Relaxed structures: Ti5Te4

A uniaxial stress strained Ti5Te4 along [110]. Positive strain is tensile. The atoms and the rest of the lattice relaxed, so that the only stress is the imposed one.

Ti5Te4 (I4/m), relaxed in r2SCAN (VASP):
{"group": "I4/m", "cell": {"a": 10.197, "c": 3.757}, "sites": [["Te", "8h", 0.0599, 0.2781, 0], ["Ti", "2a", 0, 0, 0], ["Ti", "8h", 0.1211, 0.8138, 0.5]]}

Ti5Te4 (I4/m), -1% uniaxial strain along [110], relaxed in r2SCAN (VASP):
{"group": "C2/m", "cell": {"a": 14.276, "b": 3.766, "c": 10.137, "beta": 134.45}, "sites": [["Te", "4i", 0.059, 0, 0.3379], ["Te", "4i", 0.222, 0.5, 0.7821], ["Ti", "2a", 0, 0, 0], ["Ti", "4i", 0.1198, 0.5, 0.9355], ["Ti", "4i", 0.1877, 0.5, 0.3106]]}

Ti5Te4 (I4/m), -1% uniaxial strain along [110], relaxed in PBEsol (VASP):
{"group": "C2/m", "cell": {"a": 14.113, "b": 3.667, "c": 10.043, "beta": 134.63}, "sites": [["Te", "4i", 0.0563, 0, 0.7745], ["Te", "4i", 0.2185, 0.5, 0.6632], ["Ti", "2a", 0, 0, 0], ["Ti", "4i", 0.126, 0.5, 0.3144], ["Ti", "4i", 0.1858, 0.5, 0.0609]]}

Ti5Te4 (I4/m), -2% uniaxial strain along [110], relaxed in r2SCAN (VASP):
{"group": "C2/m", "cell": {"a": 14.132, "b": 3.775, "c": 10.072, "beta": 133.82}, "sites": [["Te", "4i", 0.0582, 0, 0.338], ["Te", "4i", 0.2224, 0.5, 0.7828], ["Ti", "2a", 0, 0, 0], ["Ti", "4i", 0.1177, 0.5, 0.9356], ["Ti", "4i", 0.1895, 0.5, 0.3145]]}

Ti5Te4 (I4/m), -2% uniaxial strain along [110], relaxed in PBEsol (VASP):
{"group": "C2/m", "cell": {"a": 13.97, "b": 3.677, "c": 10.005, "beta": 134.25}, "sites": [["Te", "4i", 0.0564, 0, 0.7739], ["Te", "4i", 0.2184, 0.5, 0.664], ["Ti", "2a", 0, 0, 0], ["Ti", "4i", 0.1267, 0.5, 0.3163], ["Ti", "4i", 0.1843, 0.5, 0.0596]]}

Ti5Te4 (I4/m), -3% uniaxial strain along [110], relaxed in r2SCAN (VASP):
{"group": "C2/m", "cell": {"a": 13.988, "b": 3.787, "c": 10.019, "beta": 133.26}, "sites": [["Te", "4i", 0.0575, 0, 0.3379], ["Te", "4i", 0.2225, 0.5, 0.7834], ["Ti", "2a", 0, 0, 0], ["Ti", "4i", 0.1159, 0.5, 0.9359], ["Ti", "4i", 0.191, 0.5, 0.3174]]}

Ti5Te4 (I4/m), -3% uniaxial strain along [110], relaxed in PBEsol (VASP):
{"group": "C2/m", "cell": {"a": 13.828, "b": 3.69, "c": 9.966, "beta": 133.85}, "sites": [["Te", "4i", 0.0564, 0, 0.7733], ["Te", "4i", 0.2184, 0.5, 0.665], ["Ti", "2a", 0, 0, 0], ["Ti", "4i", 0.1274, 0.5, 0.318], ["Ti", "4i", 0.1827, 0.5, 0.0583]]}

Ti5Te4 (I4/m), -3% uniaxial strain along [110], other dimensions held, relaxed in r2SCAN (VASP):
{"group": "C2/m", "cell": {"a": 13.988, "b": 3.757, "c": 10.045, "beta": 134.13}, "sites": [["Te", "4i", 0.0585, 0, 0.7774], ["Te", "4i", 0.2202, 0.5, 0.6639], ["Ti", "2a", 0, 0, 0], ["Ti", "4i", 0.1251, 0.5, 0.3146], ["Ti", "4i", 0.1824, 0.5, 0.0607]]}

Ti5Te4 (I4/m), -3% uniaxial strain along [110], other dimensions held, relaxed in PBEsol (VASP):
{"group": "C2/m", "cell": {"a": 13.828, "b": 3.657, "c": 9.93, "beta": 134.13}, "sites": [["Te", "4i", 0.0553, 0, 0.7713], ["Te", "4i", 0.2168, 0.5, 0.6638], ["Ti", "2a", 0, 0, 0], ["Ti", "4i", 0.1281, 0.5, 0.3179], ["Ti", "4i", 0.1839, 0.5, 0.0582]]}
